Relaxed structures: HfSn2Se6

In HfSn2Se6, a fraction x of the Sn atoms was replaced by Zr. Every composition used one cell of 9 atoms with 2 of these sites, and the atoms and the lattice relaxed.

HfSn2Se6 (R-3), relaxed in vdW-DF-cx (SIESTA):
{"group": "R-3", "cell": {"a": 6.665, "c": 18.365}, "sites": [["Hf", "3a", 0, 0, 0], ["Se", "18f", 0.0011, 0.6736, 0.9129], ["Sn", "6c", 0, 0, 0.3336]]}

HfZrSnSe6 (R3), relaxed in r2SCAN+D3(BJ) (our DFT code):
{"group": "R3", "cell": {"a": 6.576, "c": 18.747}, "sites": [["Hf", "3a", 0, 0, 0.9997], ["Se", "9b", 0.0013, 0.6718, 0.0838], ["Se", "9b", 0.0017, 0.3308, 0.9162], ["Sn", "3a", 0, 0, 0.6667], ["Zr", "3a", 0, 0, 0.3336]]}

HfZrSnSe6 (R3), relaxed in HSE06+D3(BJ) (our DFT code):
{"group": "R3", "cell": {"a": 6.48, "c": 18.086}, "sites": [["Hf", "3a", 0, 0, 0.0005], ["Se", "9b", 0.003, 0.3342, 0.754], ["Se", "9b", 0.0044, 0.6677, 0.5793], ["Sn", "3a", 0, 0, 0.3333], ["Zr", "3a", 0, 0, 0.6661]]}

HfZrSnSe6 (R3), relaxed in vdW-DF-cx (SIESTA):
{"group": "R3", "cell": {"a": 6.576, "c": 18.511}, "sites": [["Hf", "3a", 0, 0, 0.0002], ["Se", "9b", 0.0093, 0.3359, 0.7532], ["Se", "9b", 0.0102, 0.6735, 0.5801], ["Sn", "3a", 0, 0, 0.3332], ["Zr", "3a", 0, 0, 0.6667]]}

HfZr2Se6 (R-3), relaxed in rVV10 (our DFT code):
{"group": "R-3", "cell": {"a": 6.602, "c": 18.559}, "sites": [["Hf", "3a", 0, 0, 0], ["Se", "18f", 0, 0.669, 0.0859], ["Zr", "6c", 0, 0, "1/3"]]}

HfZr2Se6 (R-3), relaxed in HSE06+D3(BJ) (our DFT code):
{"group": "R-3", "cell": {"a": 6.433, "c": 17.866}, "sites": [["Hf", "3a", 0, 0, 0], ["Se", "18f", 0.0001, 0.3316, 0.0882], ["Zr", "6c", 0, 0, 0.3333]]}
